Hf2ZrWN4 (P3m1)

This crystal was derived from Hf2ZrTaN4 (P3m1; itself made from HfN by substitution) by replacing Ta by W.

The geometry is from r2SCAN (our DFT code, 500 eV cutoff) under symmetry constraints. Values from PBEsol (our DFT code) follow a separate relaxation.

Computing times, on virtual CPUs of a shared AMD EPYC server
Method | k-points | One run
r2SCAN (our DFT code) | 14×14×4 | 76 s on 1 CPU
PBEsol (our DFT code) | 14×14×4 | 52 s on 1 CPU
mBEEF (VASP) | 14×14×4 | not given
r2SCAN+SOC (our DFT code) | 14×14×4 | 1.9 min on 2 CPUs
HSE06 (our DFT code) | 11×11×3 | 65 s on 4 CPUs
HSE12 (our DFT code) | 11×11×3 | 83 s on 4 CPUs
RPA@r2SCAN (VASP) | n/a | not given
One run is the wall time to compute the 8-atom cell from scratch, at fixed geometry with those k-points, plus any analysis of its bands, orbitals and charges, which differs between methods. The RPA's time for a cell covers about twenty starts of its program, on the primitive cell and several k-meshes, which count as one run.

The resistivity is only the part that phonons cause in a perfect, ordered crystal, by the Boltzmann equation with harmonic phonons and no thermal expansion. In tests, half of 74 compounds measured 1.1 to 2 times r2SCAN's value, or 1.2 to 2.1 times PBEsol's, in part from their defects. A quarter measured more, carbides often several times as much, and a few about a third less than was computed. Spin-orbit coupling is left out, and can matter with Hf or W: in tests with Ta, W, Re, Ir and Pt, leaving it out put the resistivity 4 to 36% low. The mean over directions is the inverse of the mean conductivity, and is near a polycrystal's value.

The crystal is trigonal (P3m1). Its primitive cell in POSCAR format:
Hf2ZrWN4
1.0
3.0583 0 0
-1.5292 2.6486 0
0 0 11.16
N Zr Hf W
4 1 2 1
Direct
0.3333 0.6667 0.0005
0.3333 0.6667 0.2599
0.3333 0.6667 0.4852
0.3333 0.6667 0.755
0.6667 0.3333 0.6293
0.6667 0.3333 0.1199
0 0 0.8763
0 0 0.374

Method | Formation energy (eV/atom) | Volume per atom (Å³) | Resistivity from phonons at 300 K (mean over directions), in μΩ cm | Bulk modulus (GPa)
r2SCAN | −1.367 | 11.30 | 64.8 | n/a
PBEsol | −1.389 | 11.08 | 80.3 | 290

It has no band gap in r2SCAN. It has none in HSE06 or HSE12 either.

At 0 K, r2SCAN finds no imaginary vibration in a supercell of 400 atoms, though the machine-learned potential MACE-MPA-0 finds it unstable, with imaginary vibration in a supercell of 32 atoms (down to 40i cm⁻¹). The RPA's numerical error is about 5 meV per atom in a crystal with a clear gap and 15 in one without, or at times three times that, so it doesn't resolve smaller differences. In RPA@r2SCAN (VASP), at the r2SCAN geometry, this crystal's formation energy from the elements is −1.262 eV/atom.